Relaxed structures: CoSi

Films of CoSi with (110) faces were cut to different thicknesses. Each has the bulk's composition, and bare surfaces. The in-plane lattice was held at the bulk's, and all atoms relaxed.

The (110) surface of CoSi (Pm-3m), 7.9 Å film, spin-polarized, relaxed in PBE (VASP):
8
Lattice="2.7843 0 0 0 3.9375 0 0 0 18.9063" pbc="T T F"
Si 1.392 0 6.417
Co 0 1.969 6.63
Si 1.392 1.969 8.449
Co 0 0 8.522
Co 0 1.969 10.385
Si 1.392 0 10.457
Co 0 0 12.277
Si 1.392 1.969 12.49

The (110) surface of CoSi (Pm-3m), 11.8 Å film, spin-polarized, relaxed in PBE (VASP):
12
Lattice="2.7843 0 0 0 3.9375 0 0 0 22.8439" pbc="T T F"
Si 1.392 0 6.409
Co 0 1.969 6.621
Si 1.392 1.969 8.44
Co 0 0 8.532
Si 1.392 0 10.436
Co 0 1.969 10.452
Co 0 0 12.392
Si 1.392 1.969 12.407
Co 0 1.969 14.312
Si 1.392 0 14.404
Co 0 0 16.222
Si 1.392 1.969 16.435
